Relaxed structures: W3MoSi8

In W3MoSi8, one Si atom in 24 (site 1 of 3) was replaced by Ga or Sn. All runs used one cell of 36 atoms, in which the atoms and the lattice relaxed.

W3MoSi8 (C2/m), relaxed in PBE:
{"group": "C2/m", "cell": {"a": 9.095, "b": 9.127, "c": 4.547, "beta": 119.78}, "sites": [["Mo", "2b", 0, 0.5, 0], ["Si", "4i", 0.1671, 0.5, 0.6648], ["Si", "4i", 0.1675, 0, 0.6659], ["Si", "8j", 0.0826, 0.2502, 0.8348], ["W", "2a", 0, 0, 0], ["W", "4f", 0.25, 0.25, 0.5]]}

Ga substituting for Si (site 1 of 3) in W3MoSi8 (C2/m), 1 in 24, relaxed in PBE:
36
Lattice="-6.8614 0 -3.9261 -6.8295 -4.5623 3.9805 -6.8295 4.5623 3.9805" pbc="T T T"
W -6.867 0 -3.883
Si -4.579 0 -2.607
Si -6.849 0 -1.293
Si -7.995 -2.294 -0.61
Si -7.995 2.294 -0.61
W -9.129 0 0.031
Mo -4.558 0 0.014
Mo -13.683 0 0.06
Si -14.823 -2.278 0.718
Si -10.262 -2.282 0.695
Si -14.823 2.278 0.718
Si -10.262 2.282 0.695
Si -2.284 0 1.329
Si -11.409 0 1.362
Si -6.845 0 1.351
W -12.543 -2.28 2.027
W -3.416 -2.276 1.991
W -7.996 -2.243 2.019
W -7.996 2.243 2.019
W -12.543 2.28 2.027
W -3.416 2.276 1.991
Si -18.23 0 2.711
Si -13.669 0 2.673
Si -9.11 0 2.671
Si -4.546 0 2.65
Si -10.259 -2.284 3.338
Si -5.71 -2.29 3.313
Si -10.259 2.284 3.338
Si -5.71 2.29 3.313
Mo -15.996 0 3.997
W -11.358 0 3.979
Si -12.517 -2.287 4.654
Si -12.517 2.287 4.654
Ga -13.657 0 5.311
Si -9.113 0 5.31
Si -15.92 0 6.636

Ga substituting for Si (site 1 of 3) in W3MoSi8 (C2/m), 1 in 24, relaxed in r2SCAN:
36
Lattice="-6.8163 0 -3.9092 -6.7768 -4.537 3.9499 -6.7768 4.537 3.9499" pbc="T T T"
W -6.821 0 -3.868
Si -4.551 0 -2.595
Si -11.325 0 -1.28
Si -6.8 0 -1.294
Si -7.94 -2.281 -0.613
Si -7.94 2.281 -0.613
Mo -13.585 0 0.046
W -9.064 0 0.022
Mo -4.526 0 0.01
Si -14.715 -2.267 0.698
Si -10.187 -2.269 0.68
Si -14.715 2.267 0.698
Si -10.187 2.269 0.68
Si -11.327 0 1.345
Si -6.798 0 1.337
Si -2.268 0 1.32
W -12.451 -2.268 2.002
W -3.39 -2.264 1.976
W -7.936 -2.233 1.999
W -7.936 2.233 1.999
W -12.451 2.268 2.002
W -3.39 2.264 1.976
Si -13.566 0 2.645
Si -9.041 0 2.645
Si -18.096 0 2.675
Si -10.184 -2.271 3.308
Si -5.668 -2.278 3.288
Si -10.184 2.271 3.308
Si -5.668 2.278 3.288
W -11.274 0 3.944
Mo -15.876 0 3.958
Si -12.422 -2.272 4.613
Si -12.422 2.272 4.613
Ga -13.556 0 5.267
Si -9.045 0 5.27
Si -15.799 0 6.581

Sn substituting for Si (site 1 of 3) in W3MoSi8 (C2/m), 1 in 24, relaxed in PBE:
36
Lattice="-6.8907 0 -3.951 -6.8507 -4.5904 3.992 -6.8507 4.5904 3.992" pbc="T T T"
W -6.903 0 -3.878
Si -9.186 0 -2.599
Si -4.608 0 -2.618
Si -11.443 0 -1.289
Si -6.876 0 -1.301
Si -2.323 0 -1.296
Si -8.037 -2.294 -0.627
Si -8.037 2.294 -0.627
Mo -13.73 0 0.037
W -9.164 0 0.022
Mo -4.569 0 0.007
Si -14.878 -2.295 0.708
Si -10.301 -2.291 0.687
Si -5.677 -2.218 0.653
Si -5.677 2.218 0.653
Si -14.878 2.295 0.708
Si -10.301 2.291 0.687
Si -11.446 0 1.357
Si -6.882 0 1.353
W -12.589 -2.295 2.025
W -3.43 -2.292 1.999
W -8.038 -2.237 2.029
W -8.038 2.237 2.029
W -12.589 2.295 2.025
W -3.43 2.292 1.999
Si -13.719 0 2.59
Si -18.243 0 2.738
Si -9.139 0 2.67
Si -10.294 -2.282 3.343
Si -5.729 -2.293 3.336
Si -10.294 2.282 3.343
Si -5.729 2.293 3.336
Mo -16.067 0 3.994
W -11.364 0 3.966
Sn -13.692 0 5.313
Si -9.146 0 5.316

Sn substituting for Si (site 1 of 3) in W3MoSi8 (C2/m), 1 in 24, relaxed in r2SCAN:
36
Lattice="-6.8451 0 -3.9342 -6.7972 -4.5662 3.9606 -6.7972 4.5662 3.9606" pbc="T T T"
W -6.857 0 -3.864
Si -9.123 0 -2.592
Si -4.581 0 -2.606
Si -11.36 0 -1.294
Si -6.826 0 -1.303
Si -2.306 0 -1.291
Si -7.981 -2.282 -0.63
Si -7.981 2.282 -0.63
Mo -13.632 0 0.023
W -9.098 0 0.013
Mo -4.537 0 0.003
Si -5.634 -2.208 0.643
Si -5.634 2.208 0.643
Si -14.768 -2.283 0.687
Si -10.224 -2.278 0.671
Si -14.768 2.283 0.687
Si -10.224 2.278 0.671
Si -11.364 0 1.338
Si -6.834 0 1.339
W -12.496 -2.283 1.999
W -3.402 -2.28 1.983
W -7.977 -2.227 2.008
W -7.977 2.227 2.008
W -12.496 2.283 1.999
W -3.402 2.28 1.983
Si -13.615 0 2.561
Si -9.069 0 2.642
Si -18.106 0 2.701
Si -10.218 -2.269 3.313
Si -5.685 -2.282 3.311
Si -10.218 2.269 3.313
Si -5.685 2.282 3.311
W -11.281 0 3.931
Mo -15.945 0 3.954
Sn -13.589 0 5.268
Si -9.077 0 5.276
